Relaxed structures: Ti2Sn

Hydrostatic pressure was applied to Ti2Sn. The atoms and the lattice relaxed at each pressure.

Ti2Sn (P63/mmc), at 4 GPa, relaxed in r2SCAN (our DFT code):
{"group": "P6_3/mmc", "cell": {"a": 4.683, "c": 5.561}, "sites": [["Sn", "2d", "1/3", "2/3", 0.75], ["Ti", "2a", 0, 0, 0], ["Ti", "2c", "1/3", "2/3", 0.25]]}

Ti2Sn (P63/mmc), at 4 GPa, relaxed in PBEsol (our DFT code):
{"group": "P6_3/mmc", "cell": {"a": 4.647, "c": 5.51}, "sites": [["Sn", "2d", "1/3", "2/3", 0.75], ["Ti", "2a", 0, 0, 0], ["Ti", "2c", "1/3", "2/3", 0.25]]}

Ti2Sn (P63/mmc), at 4 GPa, relaxed in vdW-DF3-opt2 (Quantum ESPRESSO):
{"group": "P6_3/mmc", "cell": {"a": 4.673, "c": 5.534}, "sites": [["Sn", "2d", "1/3", "2/3", 0.75], ["Ti", "2a", 0, 0, 0], ["Ti", "2c", "1/3", "2/3", 0.25]]}

Ti2Sn (P63/mmc), at 4 GPa, relaxed in r2SCAN+SOC (our DFT code):
{"group": "P6_3/mmc", "cell": {"a": 4.682, "c": 5.56}, "sites": [["Sn", "2d", "1/3", "2/3", 0.75], ["Ti", "2a", 0, 0, 0], ["Ti", "2c", "1/3", "2/3", 0.25]]}

Ti2Sn (P63/mmc), at 4 GPa, relaxed in HSE06 (our DFT code):
{"group": "P6_3/mmc", "cell": {"a": 4.666, "c": 5.539}, "sites": [["Sn", "2d", "1/3", "2/3", 0.75], ["Ti", "2a", 0, 0, 0], ["Ti", "2c", "1/3", "2/3", 0.25]]}

Ti2Sn (P63/mmc), at 8 GPa, relaxed in r2SCAN (our DFT code):
{"group": "P6_3/mmc", "cell": {"a": 4.642, "c": 5.508}, "sites": [["Sn", "2d", "1/3", "2/3", 0.75], ["Ti", "2a", 0, 0, 0], ["Ti", "2c", "1/3", "2/3", 0.25]]}

Ti2Sn (P63/mmc), at 8 GPa, relaxed in PBEsol (our DFT code):
{"group": "P6_3/mmc", "cell": {"a": 4.607, "c": 5.458}, "sites": [["Sn", "2d", "1/3", "2/3", 0.75], ["Ti", "2a", 0, 0, 0], ["Ti", "2c", "1/3", "2/3", 0.25]]}

Ti2Sn (P63/mmc), at 8 GPa, relaxed in vdW-DF3-opt2 (Quantum ESPRESSO):
{"group": "P6_3/mmc", "cell": {"a": 4.632, "c": 5.481}, "sites": [["Sn", "2d", "1/3", "2/3", 0.75], ["Ti", "2a", 0, 0, 0], ["Ti", "2c", "1/3", "2/3", 0.25]]}

Ti2Sn (P63/mmc), at 8 GPa, relaxed in r2SCAN+SOC (our DFT code):
{"group": "P6_3/mmc", "cell": {"a": 4.641, "c": 5.507}, "sites": [["Sn", "2d", "1/3", "2/3", 0.75], ["Ti", "2a", 0, 0, 0], ["Ti", "2c", "1/3", "2/3", 0.25]]}

Ti2Sn (P63/mmc), at 8 GPa, relaxed in HSE06 (our DFT code):
{"group": "P6_3/mmc", "cell": {"a": 4.626, "c": 5.488}, "sites": [["Sn", "2d", "1/3", "2/3", 0.75], ["Ti", "2a", 0, 0, 0], ["Ti", "2c", "1/3", "2/3", 0.25]]}

Ti2Sn (P63/mmc), at 12 GPa, relaxed in r2SCAN (our DFT code):
{"group": "P6_3/mmc", "cell": {"a": 4.605, "c": 5.46}, "sites": [["Sn", "2d", "1/3", "2/3", 0.75], ["Ti", "2a", 0, 0, 0], ["Ti", "2c", "1/3", "2/3", 0.25]]}

Ti2Sn (P63/mmc), at 12 GPa, relaxed in PBEsol (our DFT code):
{"group": "P6_3/mmc", "cell": {"a": 4.571, "c": 5.411}, "sites": [["Sn", "2d", "1/3", "2/3", 0.75], ["Ti", "2a", 0, 0, 0], ["Ti", "2c", "1/3", "2/3", 0.25]]}

Ti2Sn (P63/mmc), at 12 GPa, relaxed in vdW-DF3-opt2 (Quantum ESPRESSO):
{"group": "P6_3/mmc", "cell": {"a": 4.595, "c": 5.433}, "sites": [["Sn", "2d", "1/3", "2/3", 0.75], ["Ti", "2a", 0, 0, 0], ["Ti", "2c", "1/3", "2/3", 0.25]]}

Ti2Sn (P63/mmc), at 12 GPa, relaxed in r2SCAN+SOC (our DFT code):
{"group": "P6_3/mmc", "cell": {"a": 4.605, "c": 5.46}, "sites": [["Sn", "2d", "1/3", "2/3", 0.75], ["Ti", "2a", 0, 0, 0], ["Ti", "2c", "1/3", "2/3", 0.25]]}

Ti2Sn (P63/mmc), at 12 GPa, relaxed in HSE06 (our DFT code):
{"group": "P6_3/mmc", "cell": {"a": 4.591, "c": 5.442}, "sites": [["Sn", "2d", "1/3", "2/3", 0.75], ["Ti", "2a", 0, 0, 0], ["Ti", "2c", "1/3", "2/3", 0.25]]}

Ti2Sn (P63/mmc), at 12 GPa, relaxed in HSE12 (our DFT code):
{"group": "P6_3/mmc", "cell": {"a": 4.584, "c": 5.436}, "sites": [["Sn", "2d", "1/3", "2/3", 0.75], ["Ti", "2a", 0, 0, 0], ["Ti", "2c", "1/3", "2/3", 0.25]]}

Ti2Sn (P63/mmc), at 12 GPa, relaxed in LDA (CP2K):
{"group": "P6_3/mmc", "cell": {"a": 4.54, "c": 5.349}, "sites": [["Sn", "2d", "1/3", "2/3", 0.75], ["Ti", "2a", 0, 0, 0], ["Ti", "2c", "1/3", "2/3", 0.25]]}
